Relaxed structures: Ba2ScTaO6

A uniaxial stress strained Ba2ScTaO6 along [100]. Positive strain is tensile. The atoms and the rest of the lattice relaxed, so that the only stress is the imposed one.

Ba2ScTaO6 (P4/mmm), relaxed in rSCAN (VASP):
{"group": "P4/mmm", "cell": {"a": 4.102, "c": 8.323}, "sites": [["Ba", "2h", 0.5, 0.5, 0.2291], ["O", "2e", 0, 0.5, 0.5], ["O", "2f", 0, 0.5, 0], ["O", "2g", 0, 0, 0.266], ["Sc", "1a", 0, 0, 0], ["Ta", "1b", 0, 0, 0.5]]}

Ba2ScTaO6 (P4/mmm), +0.5% uniaxial strain along [100], relaxed in PBEsol (VASP):
{"group": "Pmmm", "cell": {"a": 4.08, "b": 4.105, "c": 8.268}, "sites": [["Ba", "2t", 0.5, 0.5, 0.2284], ["O", "1b", 0.5, 0, 0], ["O", "1d", 0.5, 0, 0.5], ["O", "1e", 0, 0.5, 0], ["O", "1g", 0, 0.5, 0.5], ["O", "2q", 0, 0, 0.2644], ["Sc", "1a", 0, 0, 0], ["Ta", "1c", 0, 0, 0.5]]}

Ba2ScTaO6 (P4/mmm), +0.5% uniaxial strain along [100], relaxed in rSCAN (VASP):
{"group": "Pmmm", "cell": {"a": 4.097, "b": 4.122, "c": 8.313}, "sites": [["Ba", "2t", 0.5, 0.5, 0.2291], ["O", "1b", 0.5, 0, 0], ["O", "1d", 0.5, 0, 0.5], ["O", "1e", 0, 0.5, 0], ["O", "1g", 0, 0.5, 0.5], ["O", "2q", 0, 0, 0.2659], ["Sc", "1a", 0, 0, 0], ["Ta", "1c", 0, 0, 0.5]]}

Ba2ScTaO6 (P4/mmm), +1% uniaxial strain along [100], relaxed in PBEsol (VASP):
{"group": "Pmmm", "cell": {"a": 4.076, "b": 4.126, "c": 8.259}, "sites": [["Ba", "2t", 0.5, 0.5, 0.2285], ["O", "1b", 0.5, 0, 0], ["O", "1d", 0.5, 0, 0.5], ["O", "1e", 0, 0.5, 0], ["O", "1g", 0, 0.5, 0.5], ["O", "2q", 0, 0, 0.2643], ["Sc", "1a", 0, 0, 0], ["Ta", "1c", 0, 0, 0.5]]}

Ba2ScTaO6 (P4/mmm), +1% uniaxial strain along [100], relaxed in rSCAN (VASP):
{"group": "Pmmm", "cell": {"a": 4.093, "b": 4.143, "c": 8.303}, "sites": [["Ba", "2t", 0.5, 0.5, 0.2292], ["O", "1b", 0.5, 0, 0], ["O", "1d", 0.5, 0, 0.5], ["O", "1e", 0, 0.5, 0], ["O", "1g", 0, 0.5, 0.5], ["O", "2q", 0, 0, 0.2658], ["Sc", "1a", 0, 0, 0], ["Ta", "1c", 0, 0, 0.5]]}

Ba2ScTaO6 (P4/mmm), +1.5% uniaxial strain along [100], relaxed in PBEsol (VASP):
{"group": "Pmmm", "cell": {"a": 4.072, "b": 4.146, "c": 8.25}, "sites": [["Ba", "2t", 0.5, 0.5, 0.2285], ["O", "1b", 0.5, 0, 0], ["O", "1d", 0.5, 0, 0.5], ["O", "1e", 0, 0.5, 0], ["O", "1g", 0, 0.5, 0.5], ["O", "2q", 0, 0, 0.2643], ["Sc", "1a", 0, 0, 0], ["Ta", "1c", 0, 0, 0.5]]}

Ba2ScTaO6 (P4/mmm), +1.5% uniaxial strain along [100], relaxed in rSCAN (VASP):
{"group": "Pmmm", "cell": {"a": 4.088, "b": 4.163, "c": 8.293}, "sites": [["Ba", "2t", 0.5, 0.5, 0.2292], ["O", "1b", 0.5, 0, 0], ["O", "1d", 0.5, 0, 0.5], ["O", "1e", 0, 0.5, 0], ["O", "1g", 0, 0.5, 0.5], ["O", "2q", 0, 0, 0.2657], ["Sc", "1a", 0, 0, 0], ["Ta", "1c", 0, 0, 0.5]]}

Ba2ScTaO6 (P4/mmm), +1.5% uniaxial strain along [100], other dimensions held, relaxed in PBEsol (VASP):
{"group": "Pmmm", "cell": {"a": 4.085, "b": 4.146, "c": 8.278}, "sites": [["Ba", "2t", 0.5, 0.5, 0.2284], ["O", "1b", 0.5, 0, 0], ["O", "1d", 0.5, 0, 0.5], ["O", "1e", 0, 0.5, 0], ["O", "1g", 0, 0.5, 0.5], ["O", "2q", 0, 0, 0.2647], ["Sc", "1a", 0, 0, 0], ["Ta", "1c", 0, 0, 0.5]]}

Ba2ScTaO6 (P4/mmm), +1.5% uniaxial strain along [100], other dimensions held, relaxed in rSCAN (VASP):
{"group": "Pmmm", "cell": {"a": 4.102, "b": 4.163, "c": 8.323}, "sites": [["Ba", "2t", 0.5, 0.5, 0.2292], ["O", "1b", 0.5, 0, 0], ["O", "1d", 0.5, 0, 0.5], ["O", "1e", 0, 0.5, 0], ["O", "1g", 0, 0.5, 0.5], ["O", "2q", 0, 0, 0.2662], ["Sc", "1a", 0, 0, 0], ["Ta", "1c", 0, 0, 0.5]]}
